Relaxed structures from a DFT study of S on O's site in HfZrO4 (Cmmm)

They can include metastable forms and reference structures, such as a clean host or a free molecule. Learned potentials proposed many of the starting structures, and made any amorphous part.

A periodic cell (Hf12O47SZr12, charge +6), relaxed in HSE06:
72
Lattice="6.855 -6.8707 0 -6.855 -6.8707 0 0 0 -9.7154" pbc="T T T"
O -4.784 -6.754 -9.669
O 4.843 -6.814 -9.666
O -1.363 -10.264 -9.61
Zr 0.13 -10.034 -8.203
Zr 3.331 -6.852 -8.227
Zr -3.228 -6.698 -8.159
O -0.055 -5.542 -8.174
O -3.281 -4.665 -8.165
O 3.377 -4.731 -8.195
Zr -0.266 -3.537 -8.226
O 3.341 -8.912 -8.101
O 0.071 -8.125 -8.095
O 0.097 -1.375 -8.135
O -3.729 -8.882 -7.898
O -1.317 -10.919 -6.579
Hf 1.31 -1.358 -6.565
S -0.781 -12.429 -6.464
O 1.262 -10.379 -6.517
Hf 3.383 -10.272 -6.501
O -1.987 -6.851 -6.508
Hf 0.069 -6.727 -6.493
O 2.161 -6.723 -6.508
O -4.59 -6.543 -6.522
Hf 3.283 -3.661 -6.498
O 1.237 -3.455 -6.527
O -1.388 -3.386 -6.5
O 4.868 -6.444 -6.442
O -3.697 -8.893 -5.111
O -0.252 -12.361 -5.041
O 3.315 -8.915 -4.909
O 0.063 -8.163 -4.939
Zr -3.258 -6.711 -4.861
O 0.151 -1.41 -4.935
Zr 0.159 -10.12 -4.752
Zr 3.293 -6.852 -4.761
O -0.023 -5.556 -4.827
O -3.33 -4.669 -4.845
O 3.394 -4.724 -4.804
Zr -0.208 -3.533 -4.804
O -4.768 -6.762 -3.351
Hf -3.505 -10.167 -3.278
O -1.353 -10.201 -3.345
O 4.783 -6.886 -3.317
O 1.29 -3.456 -3.307
Hf 0.03 -0.09 -3.333
O 1.294 -10.346 -3.199
Hf 3.419 -10.208 -3.218
O -2.084 -6.917 -3.219
Hf -0.014 -6.932 -3.207
O 2.099 -6.819 -3.187
O -1.373 -3.355 -3.204
O -0.06 -12.488 -1.674
Zr -3.513 -6.779 -1.654
O -0.019 -5.568 -1.667
Zr 0.068 -3.518 -1.669
O 0.081 -1.354 -1.731
Zr -0.195 -10.405 -1.624
O -3.541 -8.891 -1.636
O 3.406 -8.87 -1.635
O 0.009 -8.262 -1.623
Zr 3.551 -6.754 -1.639
O -3.446 -4.692 -1.647
O 3.471 -4.633 -1.647
Hf 0.047 -0.202 -0.159
Hf 3.391 -10.216 -0.074
O -2.077 -6.907 -0.091
Hf 0.005 -6.871 -0.103
O 2.118 -6.814 -0.07
O -1.382 -3.331 -0.134
O 1.275 -10.384 -0.031
Hf -3.526 -10.198 -0.021
O 1.264 -3.439 -0.001

A periodic cell (Hf12O47SZr12, charge +5, net moment 1 μB), relaxed in HSE06:
72
Lattice="6.855 -6.8707 0 -6.855 -6.8707 0 0 0 -9.7154" pbc="T T T"
O 1.241 -10.401 -9.701
O -1.398 -10.245 -9.667
O 4.852 -6.813 -9.671
O -4.779 -6.747 -9.677
Zr 3.337 -6.837 -8.218
Zr -3.23 -6.697 -8.157
O -0.045 -5.549 -8.173
O -3.3 -4.666 -8.158
O 3.437 -4.72 -8.165
Zr -0.246 -3.543 -8.214
O 0.116 -1.389 -8.153
Zr -0.017 -10.039 -8.125
O 3.366 -8.898 -8.107
O 0.099 -8.117 -8.105
O -3.755 -8.849 -7.932
Hf 1.331 -1.392 -6.554
O 1.269 -10.383 -6.525
O -1.362 -10.26 -6.516
Hf 3.356 -10.254 -6.503
O -1.979 -6.852 -6.509
Hf 0.08 -6.738 -6.493
O 2.173 -6.745 -6.506
O 4.901 -6.604 -6.458
O -4.577 -6.55 -6.519
Hf 3.474 -3.571 -6.498
O -1.395 -3.39 -6.506
O 1.249 -3.446 -6.526
S -0.559 -12.916 -6.449
O -0.258 -12.403 -5.052
O -3.738 -8.855 -5.081
Zr -0.005 -10.118 -4.853
O 3.346 -8.899 -4.908
O 0.097 -8.144 -4.924
Zr -3.251 -6.705 -4.863
O -3.333 -4.667 -4.855
O 0.157 -1.413 -4.909
Zr 3.302 -6.836 -4.761
O -0.025 -5.558 -4.832
O 3.433 -4.717 -4.833
Zr -0.208 -3.538 -4.818
O 1.252 -10.366 -3.27
Hf -3.531 -10.189 -3.269
O -1.395 -10.198 -3.309
O 4.797 -6.876 -3.31
O -4.759 -6.751 -3.34
O 1.266 -3.477 -3.295
Hf 0.047 -0.085 -3.309
Hf 3.352 -10.213 -3.236
O -2.075 -6.914 -3.217
Hf 0 -6.934 -3.214
O 2.107 -6.805 -3.191
O -1.403 -3.371 -3.217
O -0.045 -12.498 -1.667
Zr -3.496 -6.781 -1.652
O -0.024 -5.576 -1.663
Zr 0.009 -3.533 -1.67
O 0.078 -1.365 -1.726
Zr -0.127 -10.393 -1.633
O -3.566 -8.892 -1.639
O 3.37 -8.874 -1.637
O 0.042 -8.256 -1.629
Zr 3.556 -6.765 -1.648
O -3.472 -4.693 -1.649
O 3.428 -4.651 -1.647
Hf 0.06 -0.211 -0.16
Hf 3.337 -10.222 -0.061
O -2.067 -6.905 -0.089
Hf 0.017 -6.883 -0.096
O 2.131 -6.799 -0.069
O -1.406 -3.346 -0.116
O 1.249 -3.46 -0.018
Hf 3.313 -3.337 -0.028

A periodic cell (Hf12O47SZr12, charge +4), relaxed in HSE06:
72
Lattice="6.855 -6.8707 0 -6.855 -6.8707 0 0 0 -9.7154" pbc="T T T"
O 1.235 -10.409 -9.678
O -1.41 -10.255 -9.672
O 4.86 -6.801 -9.695
O -4.774 -6.742 -9.684
Zr 3.402 -6.818 -8.187
Zr -3.233 -6.718 -8.155
O -0.023 -5.572 -8.151
O 3.413 -4.693 -8.152
Zr -0.234 -3.562 -8.21
O 0.102 -1.423 -8.225
Zr -0.055 -10.109 -8.093
O 3.383 -8.894 -8.113
O 0.079 -8.165 -8.115
O -3.314 -4.67 -8.148
O -3.757 -8.833 -7.964
S -0.479 -12.968 -6.536
O 1.268 -10.347 -6.509
O -1.397 -10.158 -6.488
Hf 3.353 -10.243 -6.502
O -1.971 -6.864 -6.513
Hf 0.095 -6.81 -6.49
O 2.179 -6.782 -6.507
O -4.556 -6.556 -6.516
O 4.878 -6.604 -6.499
Hf 3.443 -3.508 -6.497
O -1.395 -3.386 -6.508
O 1.225 -3.372 -6.522
Hf 1.185 -1.289 -6.54
O -0.24 -12.389 -5.075
O -3.739 -8.839 -5.038
O 3.372 -8.896 -4.898
O 0.082 -8.169 -4.898
Zr -3.238 -6.719 -4.865
O -0.015 -5.577 -4.856
O -3.338 -4.668 -4.862
Zr -0.041 -10.169 -4.846
Zr 3.385 -6.817 -4.803
O 3.41 -4.694 -4.845
Zr -0.208 -3.556 -4.817
O 0.138 -1.45 -4.826
O 1.248 -10.369 -3.265
Hf -3.541 -10.19 -3.267
O -1.407 -10.214 -3.279
Hf -6.803 -6.893 -3.341
O 4.807 -6.849 -3.29
O -4.742 -6.732 -3.34
O 1.262 -3.514 -3.289
Hf 3.343 -10.215 -3.24
O -2.056 -6.901 -3.212
Hf 0.034 -6.929 -3.221
O 2.133 -6.802 -3.23
O -1.412 -3.41 -3.214
O 0.076 -1.359 -1.753
O -0.026 -12.475 -1.67
Zr -3.484 -6.775 -1.652
O -0.003 -5.583 -1.652
Zr -0.003 -3.529 -1.673
Zr -0.117 -10.381 -1.617
O -3.574 -8.886 -1.639
O 3.363 -8.879 -1.636
O 0.067 -8.254 -1.631
Zr 3.525 -6.763 -1.645
O -3.479 -4.69 -1.643
O 3.411 -4.653 -1.642
Hf 0.061 -0.206 -0.19
O -2.054 -6.897 -0.088
Hf 0.041 -6.897 -0.08
O -1.411 -3.376 -0.111
Hf 3.33 -10.223 -0.048
O 2.144 -6.798 -0.044
O 1.245 -3.482 -0.025
Hf 3.304 -3.332 -0.024

A periodic cell (Hf12O47SZr12, charge +3, net moment 1 μB), relaxed in HSE06:
72
Lattice="6.855 -6.8707 0 -6.855 -6.8707 0 0 0 -9.7154" pbc="T T T"
O -1.33 -10.335 -9.678
O -2.101 -6.851 -9.714
O 2.061 -6.815 -9.713
Hf -3.252 -3.392 -9.708
O 1.321 -3.387 -9.705
Hf 3.39 -3.413 -9.708
O 1.304 -10.782 -9.485
S 1.097 -12.177 -8.665
O -3.314 -8.963 -8.077
O 3.345 -8.955 -8.124
O -0.009 -8.093 -8.09
Zr -3.385 -6.841 -8.068
Zr 3.372 -6.837 -8.087
O -0.023 -5.486 -8.09
O -3.196 -4.718 -8.086
O 3.403 -4.742 -8.086
Zr -0.003 -3.434 -8.068
O -0.014 -1.252 -8.097
Zr -0.283 -9.99 -7.97
O 1.264 -10.263 -6.551
Hf 3.4 -10.262 -6.479
O -4.791 -6.92 -6.483
O -2.095 -6.859 -6.466
O 4.787 -6.851 -6.506
O 2.079 -6.838 -6.465
O 1.285 -3.393 -6.46
O -1.347 -3.337 -6.463
O -1.384 -10.334 -6.396
Hf 0.004 -6.777 -6.426
Hf 3.345 -3.422 -6.448
Hf -0.02 -0.221 -6.327
O 0.017 -12.442 -4.935
Zr 0.086 -10.335 -4.859
O 0.005 -8.226 -4.891
Zr -3.453 -6.859 -4.859
Zr 3.441 -6.855 -4.851
O 3.396 -4.759 -4.857
O -3.481 -4.742 -4.876
O -3.456 -8.965 -4.842
O 3.39 -8.97 -4.835
O -0.029 -5.561 -4.802
Zr -0.077 -3.501 -4.827
O -0.027 -1.372 -4.781
O -1.335 -10.349 -3.254
O 2.073 -6.879 -3.251
O 1.323 -3.468 -3.268
Hf 0.004 -13.651 -3.25
O 1.29 -10.366 -3.185
Hf 3.407 -10.313 -3.221
Hf 0 -6.988 -3.233
O -2.091 -6.9 -3.249
O -4.765 -6.818 -3.232
O 4.749 -6.841 -3.229
O -1.363 -3.478 -3.211
Hf 3.393 -3.43 -3.247
O -0.002 -1.402 -1.795
Zr -0.147 -10.366 -1.675
Zr -3.385 -6.864 -1.657
O -0.023 -5.572 -1.657
Zr 0.06 -3.513 -1.67
O -0.063 -12.469 -1.586
O -3.409 -8.971 -1.621
O 3.34 -8.978 -1.591
Zr 3.365 -6.845 -1.639
O -3.43 -4.759 -1.562
O 3.411 -4.749 -1.604
O 0.024 -8.267 -1.547
Hf -0.156 -0.306 -0.178
O -4.811 -7.033 -0.035
O 4.726 -6.897 0.001
Hf -0.014 -6.79 -0.025
O -1.273 -3.287 -0.033

A periodic cell (Hf12O47SZr12, charge +2), relaxed in HSE06:
72
Lattice="6.855 -6.8707 0 -6.855 -6.8707 0 0 0 -9.7154" pbc="T T T"
O -1.32 -10.294 -9.697
O -5.108 -6.524 -9.254
S 0.718 -12.467 -8.31
Zr 0.014 -10.016 -8.133
O -3.4 -8.942 -8.117
O 3.415 -8.941 -8.093
O -0.034 -8.076 -8.09
Zr 3.35 -6.845 -8.081
O -0.062 -5.539 -8.108
O 3.401 -4.754 -8.098
O -3.37 -4.739 -8.086
Zr -0.005 -3.494 -8.099
O -0.1 -1.404 -8.108
Zr -3.298 -6.862 -7.993
O -1.306 -10.362 -6.564
Hf -3.426 -10.291 -6.476
Hf 3.432 -10.273 -6.475
O 1.335 -10.192 -6.485
O 4.794 -6.866 -6.518
O 2.091 -6.843 -6.452
O -1.323 -3.421 -6.457
O 1.332 -3.423 -6.48
O -4.729 -7.057 -6.433
O -2.077 -6.826 -6.417
Hf 0.028 -6.802 -6.427
Hf -0.008 -0.282 -6.387
O 0.022 -12.48 -4.95
Zr 0.002 -10.358 -4.898
O -0.037 -8.226 -4.895
Zr -3.49 -6.862 -4.851
Zr 3.492 -6.853 -4.863
O -3.463 -4.762 -4.877
O 3.448 -4.752 -4.87
O -3.376 -8.975 -4.843
O 3.461 -8.956 -4.841
O -0.002 -5.572 -4.814
Zr -0.006 -3.503 -4.84
O 0.006 -1.395 -4.748
O 1.318 -10.355 -3.255
Hf 0.023 -6.987 -3.253
O 2.082 -6.888 -3.283
O 1.353 -3.501 -3.253
Hf 0 -13.657 -3.248
Hf -3.415 -10.296 -3.241
O -1.319 -10.347 -3.245
Hf 3.426 -10.298 -3.245
O -2.096 -6.872 -3.224
O -4.757 -6.823 -3.208
O 4.756 -6.828 -3.22
O -1.339 -3.507 -3.235
O 0.049 -1.41 -1.771
Zr 3.329 -6.85 -1.656
Zr -3.326 -6.835 -1.714
O -0.022 -5.584 -1.66
Zr 0.028 -3.523 -1.655
O -0.043 -12.502 -1.555
Zr 0.005 -10.382 -1.621
O 3.44 -8.952 -1.648
O -3.488 -8.925 -1.595
O -0.051 -8.224 -1.61
O -3.462 -4.765 -1.587
O 3.428 -4.753 -1.613
Hf -0.031 -6.832 -0.051
Hf -0.281 -0.359 -0.144
Hf -3.425 -10.299 -0.001
Hf 3.436 -10.259 -0.002
O 1.352 -10.126 -0.049
O -2.168 -6.866 0
O 4.66 -6.893 -0.012
O 2.034 -6.845 -0.005
O 1.33 -3.437 -0.002
O -1.318 -3.35 -0.043

A periodic cell (Hf12O47SZr12, charge +1, net moment 1 μB), relaxed in HSE06:
72
Lattice="6.855 -6.8707 0 -6.855 -6.8707 0 0 0 -9.7154" pbc="T T T"
O -1.321 -10.195 -9.694
O 1.334 -10.211 -9.696
S -0.058 -12.328 -8.098
Zr 0.026 -9.895 -8.099
O -3.421 -8.964 -8.099
O 3.413 -8.967 -8.099
O -0.015 -7.971 -8.099
Zr -3.43 -6.864 -8.099
Zr 3.431 -6.867 -8.098
O 0.005 -5.488 -8.099
O -3.453 -4.761 -8.099
O 3.47 -4.762 -8.098
Zr 0.013 -3.47 -8.099
O 0.011 -1.392 -8.099
Hf -3.413 -10.288 -6.478
Hf 3.432 -10.291 -6.477
O -1.321 -10.193 -6.502
O 1.334 -10.214 -6.502
O 4.785 -6.96 -6.476
O -4.789 -6.942 -6.478
O -2.098 -6.829 -6.479
O 2.095 -6.831 -6.482
O -1.321 -3.41 -6.464
O 1.334 -3.413 -6.46
Hf -0.001 -6.762 -6.427
Hf 0.003 -0.329 -6.343
O -0.001 -12.467 -4.928
Zr 0.001 -10.356 -4.886
O 0.005 -8.208 -4.902
Zr -3.428 -6.869 -4.854
Zr 3.428 -6.872 -4.855
O -3.457 -4.765 -4.88
O 3.468 -4.766 -4.882
O -3.427 -8.976 -4.846
O 3.428 -8.977 -4.847
O -0.002 -5.558 -4.797
Zr 0.003 -3.503 -4.826
O 0 -1.411 -4.688
Hf -0.002 -13.637 -3.241
Hf -3.413 -10.319 -3.241
O -1.311 -10.333 -3.241
O 1.315 -10.334 -3.241
Hf 0 -6.994 -3.241
O -2.095 -6.894 -3.241
O 2.094 -6.892 -3.241
O -4.762 -6.825 -3.241
O 4.76 -6.829 -3.241
O -1.349 -3.505 -3.241
O 1.356 -3.509 -3.241
Hf -3.438 -3.447 -3.241
O 0.004 -1.411 -1.794
O 0 -5.558 -1.686
Zr 0.004 -3.503 -1.656
O -0.002 -12.467 -1.555
Zr 0 -10.355 -1.596
O -3.426 -8.976 -1.636
O 3.429 -8.977 -1.635
O 0.003 -8.208 -1.58
Zr -3.429 -6.87 -1.628
Zr 3.427 -6.87 -1.627
O -3.456 -4.766 -1.602
O 3.468 -4.766 -1.6
Hf -0.001 -6.762 -0.055
Hf 0.003 -0.328 -0.139
Hf -3.413 -10.288 -0.004
Hf 3.432 -10.291 -0.005
O 4.786 -6.96 -0.007
O -4.789 -6.942 -0.004
O -2.097 -6.829 -0.003
O 2.095 -6.831 0
O -1.321 -3.41 -0.018
O 1.334 -3.414 -0.022

A periodic cell (Hf12O47SZr12), relaxed in HSE06:
72
Lattice="6.855 -6.8707 0 -6.855 -6.8707 0 0 0 -9.7154" pbc="T T T"
O -1.334 -10.263 -9.708
O -2.13 -6.825 -9.681
S 0.634 -12.367 -8.104
Zr -0.072 -10.021 -8.108
O -3.41 -8.949 -8.107
O 3.441 -8.937 -8.107
O 0.047 -8.057 -8.107
Zr -3.644 -6.81 -8.106
Zr 3.372 -6.829 -8.106
O -0.012 -5.504 -8.105
O -3.381 -4.722 -8.106
O 3.428 -4.735 -8.106
Zr -0.034 -3.465 -8.106
O -0.075 -1.38 -8.107
Hf -3.444 -10.251 -6.486
O -1.335 -10.263 -6.506
Hf 3.411 -10.252 -6.483
O 1.343 -10.111 -6.458
O 4.759 -6.891 -6.494
O -2.131 -6.827 -6.531
Hf -0.056 -6.807 -6.459
O 2.075 -6.838 -6.476
O -1.328 -3.401 -6.46
O 1.321 -3.403 -6.481
O -4.761 -7.147 -6.367
Hf -0.048 -0.228 -6.39
O 0.011 -12.443 -4.92
Zr 0.019 -10.332 -4.893
O -0.049 -8.194 -4.882
Zr -3.396 -6.884 -4.869
Zr 3.424 -6.856 -4.863
O -3.468 -4.761 -4.901
O 3.432 -4.764 -4.902
O -3.361 -8.997 -4.825
O 3.462 -8.962 -4.834
O -0.008 -5.547 -4.843
Zr 0.008 -3.475 -4.841
O -0.027 -1.381 -4.738
O 1.331 -10.31 -3.25
Hf 0.027 -13.661 -3.247
O -1.302 -10.361 -3.25
O -2.073 -6.867 -3.248
Hf 0.003 -6.934 -3.248
O 2.089 -6.876 -3.248
O -4.749 -6.835 -3.248
O 4.762 -6.794 -3.248
Hf -3.421 -3.46 -3.248
O -1.341 -3.511 -3.248
O 1.358 -3.481 -3.249
Hf 3.464 -3.471 -3.249
O -0.025 -1.381 -1.756
O -3.361 -8.997 -1.671
O 3.46 -8.963 -1.661
O -0.007 -5.546 -1.655
Zr 0.009 -3.475 -1.657
O 0.01 -12.441 -1.575
Zr 0.019 -10.332 -1.613
O -0.049 -8.193 -1.613
Zr -3.396 -6.885 -1.627
Zr 3.424 -6.856 -1.634
O -3.468 -4.761 -1.596
O 3.432 -4.764 -1.595
O -4.761 -7.145 -0.129
Hf -0.048 -0.225 -0.106
Hf -3.445 -10.254 -0.011
Hf 3.411 -10.254 -0.014
O 1.339 -10.112 -0.038
O 4.759 -6.891 -0.003
Hf -0.055 -6.803 -0.036
O 2.074 -6.836 -0.021
O -1.328 -3.403 -0.038
O 1.32 -3.405 -0.015

A periodic cell (Hf12O47SZr12, charge +6), relaxed in DD-RSH-CAM:
72
Lattice="6.855 -6.8707 0 -6.855 -6.8707 0 0 0 -9.7154" pbc="T T T"
O -4.778 -6.765 -9.673
O 4.834 -6.825 -9.67
O -1.357 -10.267 -9.615
Zr 0.131 -10.03 -8.205
Zr 3.325 -6.856 -8.229
Zr -3.23 -6.696 -8.158
O -0.044 -5.544 -8.171
O -3.309 -4.664 -8.161
O 3.375 -4.733 -8.191
Zr -0.253 -3.541 -8.224
O 3.353 -8.915 -8.102
O 0.061 -8.123 -8.098
O 0.117 -1.382 -8.144
O -3.728 -8.885 -7.898
O -1.312 -10.924 -6.571
Hf 1.311 -1.367 -6.566
S -0.799 -12.415 -6.452
O 1.258 -10.35 -6.512
Hf 3.39 -10.264 -6.499
O -1.988 -6.837 -6.51
Hf 0.067 -6.733 -6.493
O 2.166 -6.735 -6.508
O -4.575 -6.564 -6.521
Hf 3.281 -3.651 -6.499
O -1.381 -3.396 -6.503
O 1.235 -3.446 -6.525
O 4.854 -6.413 -6.432
O -3.693 -8.897 -5.108
O -0.267 -12.352 -5.045
O 3.336 -8.916 -4.905
O 0.052 -8.156 -4.933
Zr -3.255 -6.709 -4.862
O 0.161 -1.41 -4.932
Zr 3.29 -6.854 -4.758
O -0.018 -5.556 -4.833
O -3.347 -4.668 -4.85
O 3.384 -4.722 -4.809
Zr -0.203 -3.536 -4.807
Zr 0.157 -10.109 -4.747
O -4.763 -6.767 -3.352
Hf -3.51 -10.18 -3.274
O -1.349 -10.205 -3.337
O 4.784 -6.881 -3.32
O 1.282 -3.459 -3.301
Hf 0.032 -0.086 -3.331
O 1.29 -10.333 -3.202
Hf 3.418 -10.214 -3.217
O -2.087 -6.902 -3.219
Hf -0.014 -6.924 -3.208
O 2.102 -6.825 -3.191
O -1.37 -3.374 -3.21
O -0.049 -12.487 -1.674
Zr -3.515 -6.787 -1.653
O -0.012 -5.568 -1.665
Zr 0.065 -3.515 -1.668
O 0.068 -1.354 -1.738
Zr -0.188 -10.4 -1.623
O -3.532 -8.9 -1.637
O 3.416 -8.877 -1.638
O 0.002 -8.249 -1.626
Zr 3.549 -6.763 -1.647
O -3.455 -4.693 -1.647
O 3.462 -4.639 -1.644
Hf 0.049 -0.206 -0.167
Hf 3.394 -10.218 -0.077
O -2.078 -6.89 -0.089
Hf 0.004 -6.871 -0.102
O 2.124 -6.82 -0.07
O -1.379 -3.349 -0.124
O 1.275 -10.362 -0.029
O 1.261 -3.444 -0.008
Hf 3.325 -3.335 -0.022

A periodic cell (Hf12O47SZr12, charge +5, net moment 1 μB), relaxed in DD-RSH-CAM:
72
Lattice="6.855 -6.8707 0 -6.855 -6.8707 0 0 0 -9.7154" pbc="T T T"
O 1.239 -10.379 -9.705
O -1.392 -10.244 -9.668
O -4.771 -6.758 -9.681
O 4.85 -6.824 -9.669
Zr 3.33 -6.838 -8.226
Zr -3.23 -6.694 -8.154
O -0.037 -5.55 -8.171
O -3.325 -4.664 -8.156
O 3.435 -4.719 -8.161
Zr -0.239 -3.547 -8.216
O 0.135 -1.399 -8.164
Zr -0.014 -10.031 -8.127
O 3.373 -8.899 -8.109
O 0.084 -8.111 -8.108
O -3.756 -8.85 -7.93
Hf 1.328 -1.391 -6.555
O 1.269 -10.354 -6.522
O -1.355 -10.258 -6.516
Hf 3.361 -10.246 -6.503
O -1.981 -6.833 -6.509
O 2.176 -6.755 -6.51
Hf 0.076 -6.741 -6.494
O -4.561 -6.566 -6.517
Hf 3.479 -3.56 -6.5
O -1.388 -3.401 -6.507
O 1.244 -3.433 -6.525
S -0.572 -12.919 -6.434
O 4.895 -6.59 -6.447
O -0.271 -12.405 -5.052
O -3.738 -8.857 -5.083
Zr -0.004 -10.109 -4.853
O 3.356 -8.901 -4.904
O 0.084 -8.138 -4.92
Zr -3.251 -6.703 -4.864
O -3.352 -4.665 -4.859
O 0.168 -1.417 -4.903
Zr 3.297 -6.838 -4.765
O -0.016 -5.56 -4.834
O 3.429 -4.715 -4.838
Zr -0.204 -3.541 -4.817
O 1.247 -10.351 -3.27
Hf -3.53 -10.197 -3.266
O -1.389 -10.202 -3.309
O 4.788 -6.876 -3.309
O -4.757 -6.757 -3.342
O 1.263 -3.48 -3.289
Hf 0.046 -0.086 -3.304
Hf 3.352 -10.218 -3.234
O -2.077 -6.899 -3.218
Hf 0 -6.931 -3.213
O 2.115 -6.812 -3.191
O -1.398 -3.385 -3.221
O -0.037 -12.498 -1.669
Zr -3.5 -6.79 -1.655
O -0.019 -5.576 -1.663
Zr 0.007 -3.532 -1.668
O 0.066 -1.368 -1.73
Zr -0.125 -10.388 -1.632
O -3.553 -8.901 -1.639
O 3.379 -8.882 -1.64
O 0.03 -8.245 -1.629
Zr 3.557 -6.776 -1.638
O -3.48 -4.694 -1.648
O 3.43 -4.656 -1.647
Hf 0.061 -0.214 -0.168
Hf 3.339 -10.222 -0.062
O -2.072 -6.888 -0.089
Hf 0.014 -6.879 -0.096
O 2.13 -6.803 -0.067
O -1.402 -3.362 -0.11
O 1.249 -3.465 -0.024
Hf 3.314 -3.347 -0.031

A periodic cell (Hf12O47SZr12, charge +4), relaxed in DD-RSH-CAM:
72
Lattice="6.855 -6.8707 0 -6.855 -6.8707 0 0 0 -9.7154" pbc="T T T"
O 1.234 -10.387 -9.685
O -1.4 -10.256 -9.674
O -4.767 -6.754 -9.691
O 4.853 -6.812 -9.695
Zr 3.394 -6.819 -8.191
Zr -3.233 -6.718 -8.154
O -0.015 -5.571 -8.151
Zr -0.223 -3.565 -8.212
O 0.114 -1.428 -8.231
Zr -0.05 -10.099 -8.095
O 3.391 -8.896 -8.113
O 0.066 -8.158 -8.118
O -3.339 -4.669 -8.147
O 3.413 -4.692 -8.146
O -3.749 -8.834 -7.968
S -0.496 -12.969 -6.523
O 1.268 -10.325 -6.509
O -1.391 -10.156 -6.489
Hf 3.359 -10.238 -6.501
O -1.974 -6.845 -6.512
Hf 0.089 -6.809 -6.492
O 2.18 -6.789 -6.509
O -4.543 -6.577 -6.513
O 4.871 -6.592 -6.488
Hf 3.446 -3.49 -6.497
O -1.387 -3.398 -6.509
O 1.22 -3.356 -6.521
Hf 1.175 -1.288 -6.539
O -0.255 -12.392 -5.076
O -3.729 -8.841 -5.032
O 3.381 -8.898 -4.895
O 0.07 -8.163 -4.898
Zr -3.239 -6.72 -4.863
O -0.005 -5.579 -4.855
O -3.355 -4.668 -4.865
O 3.406 -4.69 -4.852
Zr -0.037 -10.161 -4.85
Zr 3.374 -6.817 -4.802
Zr -0.199 -3.558 -4.818
O 0.146 -1.454 -4.818
O 1.246 -10.357 -3.268
O -1.398 -10.219 -3.282
Hf -6.809 -6.898 -3.335
O 4.798 -6.849 -3.291
O -4.744 -6.738 -3.34
O 1.258 -3.514 -3.28
Hf 3.315 -3.329 -3.265
Hf 3.345 -10.22 -3.239
O -2.059 -6.887 -3.213
Hf 0.03 -6.93 -3.219
O 2.136 -6.809 -3.228
O -1.404 -3.424 -3.22
O 0.062 -1.358 -1.751
O -0.023 -12.477 -1.671
Zr -3.486 -6.784 -1.657
O 0 -5.582 -1.654
Zr -0.004 -3.527 -1.668
Zr -0.113 -10.377 -1.62
O -3.558 -8.896 -1.639
O 3.374 -8.887 -1.639
O 0.054 -8.245 -1.629
Zr 3.524 -6.773 -1.642
O -3.485 -4.693 -1.643
O 3.416 -4.658 -1.641
Hf 0.06 -0.206 -0.192
Hf 3.333 -10.224 -0.05
O -2.059 -6.881 -0.088
Hf 0.038 -6.891 -0.082
O -1.406 -3.39 -0.102
O 2.146 -6.802 -0.043
O 1.247 -3.483 -0.03
Hf 3.308 -3.342 -0.025

A periodic cell (Hf12O47SZr12, charge +3, net moment 1 μB), relaxed in DD-RSH-CAM:
72
Lattice="6.855 -6.8707 0 -6.855 -6.8707 0 0 0 -9.7154" pbc="T T T"
O -1.323 -10.316 -9.676
O -2.11 -6.848 -9.713
O 2.06 -6.823 -9.712
Hf -3.251 -3.4 -9.704
O 1.319 -3.395 -9.706
Hf 3.391 -3.414 -9.707
O 1.296 -10.782 -9.486
S 1.084 -12.179 -8.689
O -3.335 -8.965 -8.077
O 3.355 -8.958 -8.121
O -0.018 -8.088 -8.088
Zr -3.379 -6.844 -8.059
Zr 3.366 -6.838 -8.087
O -0.02 -5.488 -8.088
O -3.212 -4.716 -8.082
O 3.405 -4.741 -8.085
Zr 0.006 -3.435 -8.069
O -0.023 -1.24 -8.104
Zr -0.257 -9.99 -7.972
Hf 3.409 -10.263 -6.475
O 1.269 -10.245 -6.528
O -4.782 -6.92 -6.476
O -2.1 -6.857 -6.465
O 4.78 -6.853 -6.507
O 2.084 -6.841 -6.465
O 1.287 -3.396 -6.461
O -1.336 -3.348 -6.466
O -1.372 -10.324 -6.406
Hf 0.005 -6.779 -6.423
Hf 3.353 -3.422 -6.447
Hf -0.018 -0.208 -6.335
O 0.014 -12.443 -4.923
Zr 0.08 -10.33 -4.854
O 0.002 -8.217 -4.884
Zr -3.456 -6.86 -4.859
Zr 3.446 -6.857 -4.851
O 3.402 -4.757 -4.856
O -3.477 -4.74 -4.871
O -3.455 -8.968 -4.841
O 3.403 -8.972 -4.834
O -0.024 -5.561 -4.807
Zr -0.077 -3.5 -4.83
O -0.024 -1.368 -4.796
O 2.079 -6.881 -3.252
O 1.318 -3.471 -3.266
Hf 0.001 -13.664 -3.248
O 1.286 -10.357 -3.186
O -1.336 -10.341 -3.247
Hf 3.407 -10.31 -3.219
Hf 0.002 -6.979 -3.236
O -2.094 -6.896 -3.248
O -4.76 -6.824 -3.232
O 4.741 -6.847 -3.23
O -1.355 -3.481 -3.214
Hf 3.39 -3.43 -3.246
O -0.004 -1.408 -1.792
Zr -0.15 -10.363 -1.675
Zr -3.371 -6.866 -1.666
O -0.02 -5.574 -1.652
Zr 0.059 -3.514 -1.667
O -0.075 -12.467 -1.606
O -3.418 -8.972 -1.619
O 3.35 -8.983 -1.587
O 0.018 -8.256 -1.553
Zr 3.36 -6.848 -1.64
O -3.429 -4.762 -1.564
O 3.412 -4.748 -1.604
Hf -0.174 -0.302 -0.19
O -4.81 -7.044 -0.035
O 4.712 -6.9 -0.002
Hf -0.017 -6.792 -0.024
O -1.271 -3.303 -0.028
